Relaxed structures: WRhCoCu

In WRhCoCu, every Rh atom was replaced by Ni, Ag or Ir. Each began in the structure of WRhCoCu, and the atoms and the lattice relaxed within its symmetry.

WRhCoCu (F-43m), spin-polarized, unstable to distortion according to a learned potential, relaxed in PBEsol (our DFT code):
{"group": "F-43m", "cell": {"a": 5.887}, "sites": [["Co", "4c", 0.25, 0.25, 0.25], ["Cu", "4b", 0, 0, 0.5], ["Rh", "4d", 0.25, 0.25, 0.75], ["W", "4a", 0, 0, 0]]}

WNiCoCu (F-43m), spin-polarized, unstable to distortion according to a learned potential, relaxed in r2SCAN (GPAW) (doubtful):
{"group": "F-43m", "cell": {"a": 5.794}, "sites": [["Co", "4c", 0.25, 0.25, 0.25], ["Cu", "4b", 0, 0, 0.5], ["Ni", "4d", 0.25, 0.25, 0.75], ["W", "4a", 0, 0, 0]]}

WAgCoCu (F-43m), spin-polarized, unstable to distortion according to a learned potential, relaxed in r2SCAN (GPAW) (doubtful):
{"group": "F-43m", "cell": {"a": 6.072}, "sites": [["Ag", "4d", 0.25, 0.25, 0.75], ["Co", "4c", 0.25, 0.25, 0.25], ["Cu", "4b", 0, 0, 0.5], ["W", "4a", 0, 0, 0]]}

WIrCoCu (F-43m), spin-polarized, unstable to distortion according to a learned potential, relaxed in r2SCAN (GPAW):
{"group": "F-43m", "cell": {"a": 5.977}, "sites": [["Co", "4c", 0.25, 0.25, 0.25], ["Cu", "4b", 0, 0, 0.5], ["Ir", "4d", 0.25, 0.25, 0.75], ["W", "4a", 0, 0, 0]]}

WNiCoCu (F-43m), held on the lattice of WRhCoCu, spin-polarized, relaxed in PBEsol (our DFT code):
{"group": "F-43m", "cell": {"a": 5.887}, "sites": [["Co", "4c", 0.25, 0.25, 0.25], ["Cu", "4b", 0, 0, 0.5], ["Ni", "4d", 0.25, 0.25, 0.75], ["W", "4a", 0, 0, 0]]}

WNiCoCu (F-43m), held on the lattice of WRhCoCu, spin-polarized, relaxed in r2SCAN (GPAW) (doubtful):
{"group": "F-43m", "cell": {"a": 5.95}, "sites": [["Co", "4c", 0.25, 0.25, 0.25], ["Cu", "4b", 0, 0, 0.5], ["Ni", "4d", 0.25, 0.25, 0.75], ["W", "4a", 0, 0, 0]]}
